Relaxed structures: MnZnSe2

Biaxial strain was applied to MnZnSe2 in the (001) plane. Positive strain is tensile. Indices refer to the conventional cell of the ordered crystal (C2/m). On the hexagonal axes of the simpler crystal in which Mn and Zn aren't told apart, (001) is of the type {0001}. The atoms and the rest of the lattice relaxed, so that the only stress is the imposed one.

MnZnSe2 (C2/m), -2% biaxial strain in the (001) plane, spin-polarized, relaxed in PBEsol (GPAW):
{"group": "C2/m", "cell": {"a": 6.428, "b": 3.687, "c": 6.153, "beta": 90.25}, "sites": [["Mn", "2a", 0, 0, 0], ["Se", "4i", 0.1678, 0.5, 0.2513], ["Zn", "2c", 0, 0, 0.5]]}

MnZnSe2 (C2/m), -1% biaxial strain in the (001) plane, spin-polarized, relaxed in PBEsol (GPAW):
{"group": "C2/m", "cell": {"a": 6.494, "b": 3.725, "c": 6.096, "beta": 90.11}, "sites": [["Mn", "2a", 0, 0, 0], ["Se", "4i", 0.1676, 0.5, 0.2513], ["Zn", "2c", 0, 0, 0.5]]}

MnZnSe2 (C2/m), +1% biaxial strain in the (001) plane, spin-polarized, relaxed in PBEsol (GPAW):
{"group": "C2/m", "cell": {"a": 6.625, "b": 3.8, "c": 5.978, "beta": 90.22}, "sites": [["Mn", "2a", 0, 0, 0], ["Se", "4i", 0.1675, 0.5, 0.2507], ["Zn", "2c", 0, 0, 0.5]]}

MnZnSe2 (C2/m), +2% biaxial strain in the (001) plane, spin-polarized, relaxed in PBEsol (GPAW):
{"group": "C2/m", "cell": {"a": 6.69, "b": 3.838, "c": 5.919, "beta": 90.3}, "sites": [["Mn", "2a", 0, 0, 0], ["Se", "4i", 0.1674, 0.5, 0.2501], ["Zn", "2c", 0, 0, 0.5]]}

MnZnSe2 (C2/m), +2% biaxial strain in the (001) plane, other dimensions held, spin-polarized, relaxed in PBEsol (GPAW):
{"group": "C2/m", "cell": {"a": 6.69, "b": 3.838, "c": 6.038, "beta": 90.11}, "sites": [["Mn", "2a", 0, 0, 0], ["Se", "4i", 0.1671, 0.5, 0.2508], ["Zn", "2c", 0, 0, 0.5]]}
